Crystal record: Pt4SiGe3 (Cm)

Pt4SiGe3 was built from SnGe (P-6m2; itself made from Ge by substitution) by replacing 25% of the Ge by Si in an ordered pattern, then replacing Sn by Pt.

Method
We optimised the atoms and lattice with plane-wave r2SCAN in our DFT code, keeping the symmetry. For comparison we relaxed it with PBEsol (our DFT code) and the machine-learned potential PET-OMAD-S.

Computing times, on virtual CPUs of a shared AMD EPYC server
Method | k-points | One run
r2SCAN (our DFT code) | 9×6×9 | 3.6 min on 1 CPU
r2SCAN (VASP) | 9×6×9 | not given
PBEsol (our DFT code) | 9×6×9 | 2 min on 1 CPU
SCAN (VASP) | 9×6×9 | not given
TASK (VASP) | 9×6×9 | not given
HISS (our DFT code) | 5×3×5 | 91 s on 2 CPUs
HSE06 (VASP) | 5×3×5 | not given
PET-OMAD-S | n/a | under 1 s on 1 CPU
One run is the wall time to compute the 8-atom cell from scratch, at fixed geometry with those k-points, plus any analysis of its bands, orbitals and charges, which differs between methods.

An atom moved by 1.7 Å as the cell relaxed, so its bonds may not be those that it was built with. The cell's proportions changed by 38% as it relaxed. The density of states is a broadened average over interpolated bands, and can be 20% or more from the value at the Fermi level itself.

Structure
The crystal is monoclinic (Cm). Its primitive cell in POSCAR format:
Pt4SiGe3
1.0
-3.8525 0 0
0 5.4783 -0.7219
1.9263 -2.1498 -6.2031
Si Ge Pt
1 3 4
Direct
0.9078 0.041 0.8155
0.281 0.5254 0.562
0.7271 0.0829 0.4541
0.1031 0.6169 0.2063
0.1102 0.0674 0.2204
0.5283 0.3589 0.0566
0.4563 0.8442 0.9125
0.8863 0.4633 0.7725

Properties
Formation energy (eV/atom): r2SCAN gives −0.337, PBEsol gives −0.369, PET-OMAD-S gives −0.374
Volume per atom (Å³): r2SCAN gives 17.11, PBEsol gives 16.81, PET-OMAD-S gives 16.80
Bulk modulus (GPa): PBEsol gives 145, PET-OMAD-S gives 144
Density of states at E_F (states/eV per atom): r2SCAN gives 0.33, PBEsol gives 0.35
Shear modulus (GPa): PBEsol gives 38, PET-OMAD-S gives 40

It has no band gap in r2SCAN.

Stability
At 0 K, PBEsol finds no imaginary vibration at the zone centre.